Relaxed structures: Au3Ag

In Au3Ag, every Au atom was replaced by Cu, Zn or Pt. Each began in the structure of Au3Ag, and the atoms and the lattice relaxed within its symmetry.

Au3Ag (P-6m2), relaxed in WC (Quantum ESPRESSO):
{"group": "P-6m2", "cell": {"a": 2.864, "c": 9.593}, "sites": [["Ag", "1a", 0, 0, 0], ["Au", "1b", 0, 0, 0.5], ["Au", "2h", "1/3", "2/3", 0.2467]]}

Au3Ag (P-6m2), relaxed in r2SCAN+rVV10 (VASP):
{"group": "P-6m2", "cell": {"a": 2.874, "c": 9.652}, "sites": [["Ag", "1a", 0, 0, 0], ["Au", "1b", 0, 0, 0.5], ["Au", "2h", "1/3", "2/3", 0.246]]}

Au3Ag (P-6m2), relaxed in TM (VASP):
{"group": "P-6m2", "cell": {"a": 2.865, "c": 9.573}, "sites": [["Ag", "1a", 0, 0, 0], ["Au", "1b", 0, 0, 0.5], ["Au", "2h", "1/3", "2/3", 0.247]]}

Au3Ag (P-6m2), relaxed in HSE06 (our DFT code):
{"group": "P-6m2", "cell": {"a": 2.906, "c": 9.652}, "sites": [["Ag", "1a", 0, 0, 0], ["Au", "1b", 0, 0, 0.5], ["Au", "2h", "1/3", "2/3", 0.2476]]}

Au3Ag (P-6m2), relaxed in HISS (our DFT code):
{"group": "P-6m2", "cell": {"a": 2.905, "c": 9.637}, "sites": [["Ag", "1a", 0, 0, 0], ["Au", "1b", 0, 0, 0.5], ["Au", "2h", "1/3", "2/3", 0.2479]]}

Cu3Ag (P-6m2), relaxed in PBEsol (our DFT code):
{"group": "P-6m2", "cell": {"a": 2.644, "c": 8.495}, "sites": [["Ag", "1a", 0, 0, 0], ["Cu", "1b", 0, 0, 0.5], ["Cu", "2h", "1/3", "2/3", 0.2658]]}

Cu3Ag (P-6m2), relaxed in WC (Quantum ESPRESSO):
{"group": "P-6m2", "cell": {"a": 2.646, "c": 8.49}, "sites": [["Ag", "1a", 0, 0, 0], ["Cu", "1b", 0, 0, 0.5], ["Cu", "2h", "1/3", "2/3", 0.266]]}

Cu3Ag (P-6m2), relaxed in r2SCAN+rVV10 (VASP):
{"group": "P-6m2", "cell": {"a": 2.654, "c": 8.508}, "sites": [["Ag", "1a", 0, 0, 0], ["Cu", "1b", 0, 0, 0.5], ["Cu", "2h", "1/3", "2/3", 0.2664]]}

Cu3Ag (P-6m2), relaxed in HSE06 (our DFT code):
{"group": "P-6m2", "cell": {"a": 2.704, "c": 8.645}, "sites": [["Ag", "1a", 0, 0, 0], ["Cu", "1b", 0, 0, 0.5], ["Cu", "2h", "1/3", "2/3", 0.2669]]}

Cu3Ag (P-6m2), relaxed in HISS (our DFT code):
{"group": "P-6m2", "cell": {"a": 2.703, "c": 8.647}, "sites": [["Ag", "1a", 0, 0, 0], ["Cu", "1b", 0, 0, 0.5], ["Cu", "2h", "1/3", "2/3", 0.2669]]}

Zn3Ag (P-6m2), relaxed in r2SCAN (our DFT code):
{"group": "P-6m2", "cell": {"a": 2.845, "c": 8.557}, "sites": [["Ag", "1a", 0, 0, 0], ["Zn", "1b", 0, 0, 0.5], ["Zn", "2h", "1/3", "2/3", 0.2568]]}

Zn3Ag (P-6m2), relaxed in PBEsol (our DFT code):
{"group": "P-6m2", "cell": {"a": 2.83, "c": 8.49}, "sites": [["Ag", "1a", 0, 0, 0], ["Zn", "1b", 0, 0, 0.5], ["Zn", "2h", "1/3", "2/3", 0.2562]]}

Zn3Ag (P-6m2), relaxed in WC (Quantum ESPRESSO):
{"group": "P-6m2", "cell": {"a": 2.834, "c": 8.469}, "sites": [["Ag", "1a", 0, 0, 0], ["Zn", "1b", 0, 0, 0.5], ["Zn", "2h", "1/3", "2/3", 0.2566]]}

Zn3Ag (P-6m2), relaxed in r2SCAN+rVV10 (VASP):
{"group": "P-6m2", "cell": {"a": 2.831, "c": 8.552}, "sites": [["Ag", "1a", 0, 0, 0], ["Zn", "1b", 0, 0, 0.5], ["Zn", "2h", "1/3", "2/3", 0.2563]]}

Zn3Ag (P-6m2), relaxed in TM (VASP):
{"group": "P-6m2", "cell": {"a": 2.807, "c": 8.569}, "sites": [["Ag", "1a", 0, 0, 0], ["Zn", "1b", 0, 0, 0.5], ["Zn", "2h", "1/3", "2/3", 0.2569]]}

Zn3Ag (P-6m2), relaxed in HSE06 (our DFT code):
{"group": "P-6m2", "cell": {"a": 2.878, "c": 8.711}, "sites": [["Ag", "1a", 0, 0, 0], ["Zn", "1b", 0, 0, 0.5], ["Zn", "2h", "1/3", "2/3", 0.255]]}

Zn3Ag (P-6m2), relaxed in HISS (our DFT code):
{"group": "P-6m2", "cell": {"a": 2.864, "c": 8.687}, "sites": [["Ag", "1a", 0, 0, 0], ["Zn", "1b", 0, 0, 0.5], ["Zn", "2h", "1/3", "2/3", 0.2557]]}

Pt3Ag (P-6m2), relaxed in WC (Quantum ESPRESSO):
{"group": "P-6m2", "cell": {"a": 2.745, "c": 9.497}, "sites": [["Ag", "1a", 0, 0, 0], ["Pt", "1b", 0, 0, 0.5], ["Pt", "2h", "1/3", "2/3", 0.2518]]}

Pt3Ag (P-6m2), relaxed in r2SCAN+rVV10 (VASP):
{"group": "P-6m2", "cell": {"a": 2.747, "c": 9.548}, "sites": [["Ag", "1a", 0, 0, 0], ["Pt", "1b", 0, 0, 0.5], ["Pt", "2h", "1/3", "2/3", 0.2515]]}

Pt3Ag (P-6m2), relaxed in TM (VASP):
{"group": "P-6m2", "cell": {"a": 2.743, "c": 9.463}, "sites": [["Ag", "1a", 0, 0, 0], ["Pt", "1b", 0, 0, 0.5], ["Pt", "2h", "1/3", "2/3", 0.2519]]}

Zn3Ag (P-6m2), held on the lattice of Au3Ag, relaxed in r2SCAN (our DFT code):
{"group": "P-6m2", "cell": {"a": 2.884, "c": 9.698}, "sites": [["Ag", "1a", 0, 0, 0], ["Zn", "1b", 0, 0, 0.5], ["Zn", "2h", "1/3", "2/3", 0.248]]}

Zn3Ag (P-6m2), held on the lattice of Au3Ag, relaxed in PBEsol (our DFT code):
{"group": "P-6m2", "cell": {"a": 2.857, "c": 9.571}, "sites": [["Ag", "1a", 0, 0, 0], ["Zn", "1b", 0, 0, 0.5], ["Zn", "2h", "1/3", "2/3", 0.2463]]}

Zn3Ag (P-6m2), held on the lattice of Au3Ag, relaxed in WC (Quantum ESPRESSO):
{"group": "P-6m2", "cell": {"a": 2.864, "c": 9.595}, "sites": [["Ag", "1a", 0, 0, 0], ["Zn", "1b", 0, 0, 0.5], ["Zn", "2h", "1/3", "2/3", 0.2461]]}

Zn3Ag (P-6m2), held on the lattice of Au3Ag, relaxed in r2SCAN+rVV10 (VASP):
{"group": "P-6m2", "cell": {"a": 2.874, "c": 9.646}, "sites": [["Ag", "1a", 0, 0, 0], ["Zn", "1b", 0, 0, 0.5], ["Zn", "2h", "1/3", "2/3", 0.249]]}

Zn3Ag (P-6m2), held on the lattice of Au3Ag, relaxed in TM (VASP):
{"group": "P-6m2", "cell": {"a": 2.866, "c": 9.57}, "sites": [["Ag", "1a", 0, 0, 0], ["Zn", "1b", 0, 0, 0.5], ["Zn", "2h", "1/3", "2/3", 0.2628]]}

Zn3Ag (P-6m2), held on the lattice of Au3Ag, relaxed in HSE06 (our DFT code):
{"group": "P-6m2", "cell": {"a": 2.906, "c": 9.652}, "sites": [["Ag", "1a", 0, 0, 0], ["Zn", "1b", 0, 0, 0.5], ["Zn", "2h", "1/3", "2/3", 0.2458]]}

Zn3Ag (P-6m2), held on the lattice of Au3Ag, relaxed in HISS (our DFT code):
{"group": "P-6m2", "cell": {"a": 2.906, "c": 9.637}, "sites": [["Ag", "1a", 0, 0, 0], ["Zn", "1b", 0, 0, 0.5], ["Zn", "2h", "1/3", "2/3", 0.2483]]}
